Relaxed structures from a DFT study of interstitial Li in HfS2 (P-3m1)

They can include metastable forms and reference structures, such as a clean host or a free molecule. Learned potentials proposed many of the starting structures, and made any amorphous part.

A periodic cell (Hf18LiS36, charge +1), relaxed in r2SCAN+rVV10:
55
Lattice="10.8913 0 0 5.4457 9.4321 0 0 0 11.7602" pbc="T T T"
Hf 5.448 3.146 0.022
S 10.893 2.043 1.367
S 3.621 2.088 1.423
S 7.276 2.086 1.424
S 9.072 5.238 1.414
S 12.716 5.238 1.414
S 5.445 5.258 1.425
S 7.217 8.411 1.369
S 10.894 8.393 1.413
S 14.57 8.412 1.369
Li 10.874 0.012 2.94
S 10.895 4.178 4.45
S 9.067 7.349 4.45
S 1.771 1.022 4.505
S 5.449 1.042 4.461
S 9.126 1.023 4.506
S 3.628 4.196 4.458
S 7.271 4.197 4.458
S 12.722 7.349 4.451
S 5.447 7.393 4.505
Hf 3.642 0 5.898
Hf 5.449 3.147 5.88
Hf 9.079 3.16 5.895
Hf 12.711 3.16 5.896
Hf 7.278 6.285 5.891
Hf 10.896 6.292 5.851
Hf 14.51 6.279 5.896
Hf 12.691 9.428 5.901
Hf 10.888 0.001 6.096
S 3.631 2.097 7.308
S 7.266 2.098 7.308
S 5.448 5.246 7.305
S 9.091 5.249 7.309
S 12.694 5.249 7.312
S 10.895 8.369 7.313
S 10.896 2.147 7.371
S 7.306 8.362 7.37
S 14.483 8.358 7.372
S 1.86 1.075 10.264
S 5.448 1.068 10.32
S 9.037 1.073 10.262
S 3.648 4.186 10.321
S 7.251 4.187 10.32
S 10.894 4.19 10.328
S 5.447 7.29 10.263
S 9.074 7.337 10.327
S 12.711 7.338 10.325
Hf 0.006 0.004 11.541
Hf 3.649 0.006 11.734
Hf 7.251 0.004 11.733
Hf 1.833 3.157 11.736
Hf 9.061 3.153 11.738
Hf 3.633 6.278 11.736
Hf 7.26 6.275 11.74
Hf 10.892 6.288 11.755

A periodic cell (Hf36LiS72, charge +1), relaxed in r2SCAN+rVV10:
109
Lattice="10.8913 -6.2881 -5.8801 0 12.5762 -5.8801 10.8913 6.2881 5.8801" pbc="T T T"
Li 10.876 6.295 -8.818
S 10.891 -2.093 -7.322
S 9.076 1.063 -7.304
S 12.705 1.063 -7.304
S 7.273 4.2 -7.298
S 14.508 4.2 -7.299
S 5.458 7.33 -7.304
S 16.323 7.33 -7.305
S 3.632 10.48 -7.322
S 7.273 10.473 -7.304
S 10.891 10.466 -7.297
S 14.509 10.473 -7.304
S 18.15 10.48 -7.322
S 10.891 4.246 -7.242
S 9.121 7.311 -7.242
S 12.66 7.311 -7.243
Hf 10.891 0 -5.881
Hf 14.54 6.279 -5.85
Hf 5.445 9.432 -5.881
Hf 16.336 9.432 -5.881
Hf 9.057 3.132 -5.85
Hf 12.724 3.132 -5.85
Hf 7.24 6.278 -5.849
Hf 9.074 9.454 -5.848
Hf 12.707 9.453 -5.849
Hf 10.891 6.288 -5.65
S 10.891 -4.245 -4.519
S 9.076 -1.063 -4.457
S 12.705 -1.063 -4.457
S 3.618 8.392 -4.457
S 18.164 8.392 -4.457
S 5.432 11.534 -4.456
S 16.35 11.534 -4.457
S 1.768 11.553 -4.517
S 20.012 11.553 -4.517
S 7.248 2.088 -4.436
S 10.891 2.093 -4.439
S 14.534 2.088 -4.436
S 5.432 5.233 -4.436
S 9.034 5.217 -4.372
S 12.748 5.216 -4.372
S 16.349 5.233 -4.437
S 7.258 8.385 -4.438
S 10.891 8.431 -4.37
S 14.524 8.385 -4.438
S 9.075 11.543 -4.436
S 12.707 11.543 -4.436
S 1.856 1.072 -1.509
S 19.926 1.071 -1.509
S 10.891 16.722 -1.51
S 9.076 1.048 -1.434
S 12.706 1.049 -1.434
S 5.457 1.055 -1.444
S 16.324 1.055 -1.444
S 3.642 4.2 -1.444
S 7.258 4.192 -1.431
S 10.891 4.193 -1.434
S 14.523 4.191 -1.432
S 18.139 4.2 -1.445
S 5.445 7.337 -1.435
S 9.076 7.336 -1.434
S 12.706 7.336 -1.434
S 16.336 7.337 -1.435
S 7.26 10.48 -1.434
S 10.89 10.482 -1.431
S 14.521 10.48 -1.434
S 9.075 13.61 -1.444
S 12.706 13.61 -1.444
Hf 3.649 0.009 -0.029
Hf 7.263 0.006 0
Hf 10.891 0.008 -0.003
Hf 14.518 0.005 0
Hf 18.132 0.01 -0.031
Hf 5.451 3.147 0.004
Hf 9.078 3.148 0
Hf 12.704 3.149 0
Hf 16.33 3.147 0.003
Hf 1.833 3.156 -0.031
Hf 19.949 3.156 -0.032
Hf 3.636 6.288 0
Hf 7.265 6.288 0
Hf 10.891 6.288 -0.001
Hf 14.516 6.288 0
Hf 18.145 6.288 0
Hf 5.451 9.429 -0.003
Hf 9.078 9.428 0
Hf 12.703 9.428 0
Hf 16.33 9.428 -0.004
Hf 7.263 12.571 0
Hf 10.891 12.569 0.003
Hf 14.518 12.571 0
Hf 9.074 15.699 -0.031
Hf 12.708 15.699 -0.031
S 3.617 2.088 1.418
S 7.26 2.096 1.434
S 10.891 2.095 1.431
S 14.521 2.096 1.434
S 18.165 2.088 1.418
S 5.445 5.239 1.434
S 9.076 5.24 1.432
S 12.705 5.24 1.433
S 16.336 5.239 1.434
S 7.259 8.385 1.431
S 10.891 8.383 1.433
S 14.522 8.384 1.431
S 9.076 11.528 1.434
S 12.705 11.528 1.434
S 10.891 14.687 1.417
Hf 10.891 6.288 5.651

A periodic cell (Hf18LiS36, charge +1), relaxed in r2SCAN+rVV10:
55
Lattice="10.8913 0 0 5.4457 9.4321 0 0 0 11.7602" pbc="T T T"
S 3.624 2.094 1.348
S 10.886 2.095 1.343
S 7.256 8.387 1.348
S 7.258 2.102 1.395
S 5.448 5.237 1.396
S 9.066 5.238 1.398
S 12.703 5.213 1.382
S 10.864 8.4 1.383
S 14.544 8.402 1.381
Li 1.793 1.053 2.409
S 5.422 1.037 4.494
S 9.11 1.034 4.494
S 3.61 4.17 4.493
S 7.265 4.189 4.47
S 10.922 4.172 4.495
S 12.714 7.336 4.457
S 5.455 7.369 4.49
S 9.076 7.369 4.494
S 1.825 1.046 4.651
Hf 7.263 0.007 5.886
Hf 5.454 3.145 5.912
Hf 9.078 3.146 5.909
Hf 3.644 6.281 5.883
Hf 7.265 6.283 5.906
Hf 10.893 6.287 5.88
Hf 12.713 3.184 6.023
Hf 9.121 9.411 6.025
Hf 16.299 9.407 6.022
S 7.265 2.091 7.336
S 5.448 5.24 7.335
S 9.082 5.241 7.332
S 3.658 2.108 7.397
S 10.874 2.106 7.392
S 12.711 5.288 7.365
S 7.266 8.357 7.39
S 10.938 8.357 7.37
S 14.486 8.358 7.368
S 1.813 1.049 10.235
S 5.466 1.061 10.266
S 9.048 1.062 10.264
S 3.652 4.21 10.267
S 7.254 4.196 10.275
S 10.866 4.211 10.267
S 5.442 7.307 10.265
S 9.075 7.31 10.268
S 12.703 7.337 10.303
Hf 12.708 3.179 11.611
Hf 9.104 9.417 11.613
Hf 16.306 9.414 11.607
Hf 5.463 3.156 11.711
Hf 9.054 3.158 11.709
Hf 7.258 6.271 11.716
Hf 10.892 6.294 11.741
Hf 14.513 6.295 11.738
Hf 12.704 9.426 11.734

A periodic cell (Hf18LiS36, charge +1), relaxed in r2SCAN+rVV10:
55
Lattice="10.8913 0 0 5.4457 9.4321 0 0 0 11.7602" pbc="T T T"
Hf 3.629 0.028 0.01
Hf 10.908 0.03 0.011
Hf 12.711 3.165 0.007
Hf 7.268 0.075 0.125
Hf 3.681 6.292 0.124
Hf 10.857 6.292 0.12
S 3.638 2.123 1.433
S 10.892 2.124 1.437
S 7.267 8.404 1.441
S 7.27 2.177 1.47
S 5.499 5.242 1.472
S 9.046 5.247 1.473
S 12.714 5.239 1.49
S 10.874 8.423 1.491
S 14.555 8.426 1.494
S 9.032 7.362 4.348
S 12.704 7.356 4.334
S 1.789 1.058 4.363
S 5.414 1.083 4.359
S 9.086 1.071 4.374
S 3.622 4.187 4.363
S 7.253 4.207 4.397
S 10.872 4.173 4.351
S 5.452 7.369 4.37
Hf 7.244 0.047 5.723
Hf 3.652 6.29 5.725
Hf 10.848 6.284 5.681
Hf 3.594 0.029 5.787
Hf 10.893 0.025 5.827
Hf 12.697 3.135 5.795
Hf 5.442 3.162 5.829
Hf 9.056 3.163 5.84
Hf 7.246 6.296 5.829
S 3.612 2.106 7.242
S 7.246 2.087 7.245
S 12.686 5.247 7.193
S 5.413 5.266 7.244
S 9.096 5.276 7.232
S 10.862 8.397 7.193
S 14.488 8.393 7.217
S 10.887 2.115 7.257
S 7.26 8.401 7.252
Li 12.53 7.277 8.293
S 1.823 1.075 10.326
S 7.269 4.223 10.318
S 10.905 4.253 10.348
S 5.474 1.055 10.356
S 9.061 1.06 10.358
S 3.632 4.249 10.354
S 9.115 7.349 10.35
S 5.428 7.35 10.356
S 12.731 7.372 10.515
Hf 5.451 3.171 11.743
Hf 9.091 3.174 11.747
Hf 7.27 6.324 11.75

A periodic cell (Hf18LiS36, charge +1), relaxed in r2SCAN+rVV10:
55
Lattice="10.8913 0 0 5.4457 9.4321 0 0 0 11.7602" pbc="T T T"
Hf 0.056 0.007 0.017
Hf 9.131 3.15 0.048
Hf 1.872 3.155 0.043
Hf 3.685 6.294 0.014
Hf 7.321 6.288 0.016
Hf 10.951 6.29 0.039
Hf 5.506 3.199 0.172
Hf 9.101 9.418 0.171
Hf 12.808 9.417 0.167
S 3.664 2.117 1.533
S 7.341 2.111 1.54
S 10.949 2.093 1.463
S 9.13 5.249 1.464
S 12.765 5.247 1.466
S 5.504 5.302 1.507
S 7.282 8.365 1.502
S 10.953 8.358 1.53
S 14.627 8.358 1.506
S 1.703 0.989 4.363
S 5.393 0.988 4.362
S 9.022 0.996 4.414
S 3.549 4.133 4.396
S 7.217 4.126 4.416
S 10.786 4.099 4.391
S 8.995 7.22 4.365
S 12.645 7.247 4.396
S 5.378 7.266 4.429
Hf 8.972 9.339 5.673
Hf 5.385 3.099 5.775
Hf 12.603 3.087 5.802
Hf 10.82 6.176 5.804
Hf 12.663 9.352 5.771
Hf 9.002 3.066 5.894
Hf 7.183 6.215 5.865
Hf 14.459 6.215 5.859
Hf 16.262 9.354 5.861
S 3.529 2.022 7.198
S 7.234 8.34 7.25
S 10.806 8.285 7.197
S 7.146 1.998 7.274
S 10.835 2.026 7.29
S 5.376 5.15 7.281
S 9.014 5.177 7.29
S 12.622 5.158 7.263
S 14.435 8.32 7.275
Li 4.868 0.679 8.474
S 5.504 7.339 10.346
S 1.914 1.036 10.387
S 9.106 1.038 10.392
S 3.719 4.174 10.392
S 7.29 4.18 10.391
S 10.944 4.193 10.366
S 9.141 7.385 10.385
S 12.76 7.377 10.389
S 5.541 1.077 10.557

A periodic cell (Hf18LiS36, charge +1), relaxed in HSE06:
55
Lattice="10.8913 0 0 5.4457 9.4321 0 0 0 11.7602" pbc="T T T"
Hf 5.448 3.146 0.022
S 10.893 2.043 1.374
S 3.621 2.088 1.431
S 7.276 2.086 1.431
S 9.071 5.238 1.422
S 12.716 5.238 1.422
S 5.445 5.258 1.433
S 7.217 8.411 1.376
S 10.894 8.393 1.421
S 14.57 8.413 1.377
Li 10.874 0.012 2.94
S 3.627 4.196 4.45
S 10.895 4.178 4.442
S 9.067 7.348 4.442
S 12.722 7.349 4.443
S 1.771 1.022 4.497
S 5.449 1.042 4.453
S 9.126 1.023 4.498
S 7.271 4.197 4.45
S 5.447 7.393 4.497
Hf 3.642 0 5.898
Hf 5.449 3.148 5.879
Hf 9.079 3.16 5.895
Hf 12.71 3.16 5.896
Hf 7.278 6.285 5.891
Hf 10.896 6.291 5.851
Hf 14.51 6.279 5.896
Hf 12.691 9.428 5.901
Hf 10.888 0.001 6.096
S 3.631 2.097 7.316
S 7.266 2.098 7.316
S 5.448 5.247 7.312
S 9.091 5.249 7.317
S 12.694 5.249 7.32
S 10.895 8.369 7.321
S 10.896 2.147 7.379
S 7.307 8.362 7.378
S 14.483 8.358 7.38
S 1.86 1.075 10.256
S 5.448 1.068 10.313
S 9.037 1.073 10.255
S 3.648 4.186 10.313
S 7.251 4.187 10.312
S 10.894 4.19 10.32
S 5.447 7.289 10.255
S 9.074 7.337 10.32
S 12.711 7.338 10.317
Hf 0.006 0.004 11.541
Hf 3.648 0.006 11.734
Hf 7.251 0.004 11.733
Hf 1.833 3.158 11.736
Hf 9.061 3.153 11.738
Hf 3.633 6.278 11.736
Hf 7.26 6.275 11.74
Hf 10.892 6.288 11.755

A periodic cell (Hf18LiS36, net moment 1 μB), relaxed in HSE06:
55
Lattice="10.8913 0 0 5.4457 9.4321 0 0 0 11.7602" pbc="T T T"
Hf 5.441 3.14 0.014
S 10.891 2.043 1.377
S 3.62 2.086 1.435
S 7.271 2.089 1.434
S 9.07 5.235 1.419
S 12.713 5.236 1.425
S 5.443 5.254 1.431
S 7.214 8.412 1.377
S 10.896 8.385 1.424
S 14.567 8.415 1.384
Li 10.878 0.009 2.939
S 5.447 1.051 4.448
S 3.627 4.2 4.449
S 10.9 4.182 4.438
S 9.07 7.347 4.436
S 12.718 7.347 4.442
S 1.774 1.021 4.489
S 9.129 1.025 4.499
S 7.273 4.199 4.454
S 5.453 7.393 4.498
Hf 5.445 3.147 5.878
Hf 1.823 3.158 5.894
Hf 9.082 3.162 5.891
Hf 7.281 6.284 5.889
Hf 10.896 6.292 5.859
Hf 14.508 6.281 5.891
Hf 9.095 9.429 5.895
Hf 12.688 9.428 5.892
Hf 5.447 9.431 6.083
S 3.633 2.094 7.316
S 7.265 2.097 7.311
S 5.447 5.248 7.311
S 9.085 5.247 7.313
S 12.699 5.247 7.32
S 10.896 8.37 7.324
S 10.891 2.144 7.367
S 7.303 8.36 7.367
S 14.48 8.362 7.374
S 1.862 1.074 10.26
S 5.445 1.063 10.309
S 9.04 1.075 10.266
S 3.641 4.189 10.312
S 7.255 4.189 10.326
S 10.897 4.188 10.321
S 5.45 7.292 10.268
S 9.08 7.341 10.32
S 12.706 7.342 10.317
Hf 0.005 0.006 11.553
Hf 3.651 0.007 11.743
Hf 7.245 0.007 11.736
Hf 1.835 3.155 11.743
Hf 9.064 3.151 11.743
Hf 3.624 6.278 11.739
Hf 7.263 6.279 11.744
Hf 10.896 6.288 11.755

A periodic cell (Hf18LiS36, charge +1), relaxed in DD-RSH-CAM:
55
Lattice="10.8913 0 0 5.4457 9.4321 0 0 0 11.7602" pbc="T T T"
Hf 5.448 3.146 0.023
S 10.893 2.044 1.375
S 3.621 2.088 1.432
S 7.276 2.086 1.432
S 9.072 5.238 1.423
S 12.717 5.239 1.422
S 5.445 5.258 1.434
S 7.218 8.411 1.377
S 10.895 8.394 1.422
S 14.57 8.413 1.378
Li 10.874 0.012 2.94
S 3.627 4.196 4.449
S 10.895 4.178 4.441
S 9.067 7.349 4.441
S 12.722 7.349 4.442
S 1.771 1.022 4.496
S 5.449 1.042 4.452
S 9.126 1.022 4.497
S 7.271 4.197 4.45
S 5.447 7.393 4.497
Hf 3.642 0 5.898
Hf 5.449 3.147 5.88
Hf 9.079 3.159 5.895
Hf 12.711 3.16 5.896
Hf 7.278 6.285 5.891
Hf 10.896 6.292 5.851
Hf 14.51 6.279 5.895
Hf 12.691 9.428 5.901
Hf 10.888 0.001 6.096
S 3.632 2.097 7.317
S 7.266 2.098 7.316
S 5.449 5.247 7.313
S 9.091 5.249 7.318
S 12.695 5.249 7.321
S 10.895 8.369 7.322
S 10.896 2.147 7.379
S 7.307 8.362 7.379
S 14.483 8.358 7.381
S 1.86 1.074 10.255
S 5.448 1.068 10.312
S 9.037 1.073 10.254
S 3.648 4.186 10.313
S 7.25 4.187 10.312
S 10.894 4.19 10.32
S 5.447 7.29 10.254
S 9.074 7.337 10.319
S 12.711 7.338 10.317
Hf 0.006 0.004 11.541
Hf 3.649 0.006 11.734
Hf 7.251 0.004 11.733
Hf 1.833 3.157 11.736
Hf 9.061 3.153 11.738
Hf 3.633 6.278 11.736
Hf 7.26 6.275 11.74
Hf 10.892 6.288 11.755

A periodic cell (Hf18LiS36, net moment 1 μB), relaxed in DD-RSH-CAM:
55
Lattice="10.8913 0 0 5.4457 9.4321 0 0 0 11.7602" pbc="T T T"
Hf 5.447 3.147 0.014
S 10.889 2.047 1.379
S 3.623 2.09 1.433
S 7.27 2.088 1.437
S 9.066 5.237 1.421
S 12.714 5.237 1.422
S 5.443 5.255 1.439
S 7.216 8.409 1.38
S 10.893 8.389 1.423
S 14.565 8.411 1.386
Li 10.877 0.009 2.939
S 3.629 4.199 4.45
S 10.898 4.179 4.436
S 9.071 7.347 4.436
S 12.722 7.348 4.44
S 1.775 1.024 4.487
S 5.449 1.046 4.451
S 9.126 1.026 4.494
S 7.276 4.198 4.451
S 5.451 7.389 4.493
Hf 5.448 3.147 5.881
Hf 9.083 3.159 5.897
Hf 12.712 3.159 5.897
Hf 7.28 6.285 5.894
Hf 10.897 6.291 5.859
Hf 14.507 6.28 5.895
Hf 9.09 9.431 5.898
Hf 12.69 9.427 5.897
Hf 0 0 6.083
S 3.631 2.096 7.325
S 7.262 2.095 7.319
S 5.444 5.246 7.317
S 9.088 5.247 7.324
S 12.696 5.248 7.332
S 10.893 8.371 7.332
S 10.894 2.143 7.379
S 7.303 8.362 7.378
S 14.48 8.361 7.378
S 1.861 1.073 10.256
S 5.448 1.066 10.302
S 9.04 1.073 10.256
S 3.646 4.187 10.302
S 7.254 4.189 10.307
S 10.897 4.189 10.316
S 5.449 7.293 10.254
S 9.078 7.34 10.316
S 12.713 7.339 10.309
Hf 0.005 0.004 11.552
Hf 3.65 0.008 11.738
Hf 7.249 0.006 11.733
Hf 1.835 3.156 11.738
Hf 9.059 3.152 11.738
Hf 3.632 6.277 11.736
Hf 7.257 6.275 11.738
Hf 10.894 6.289 11.752
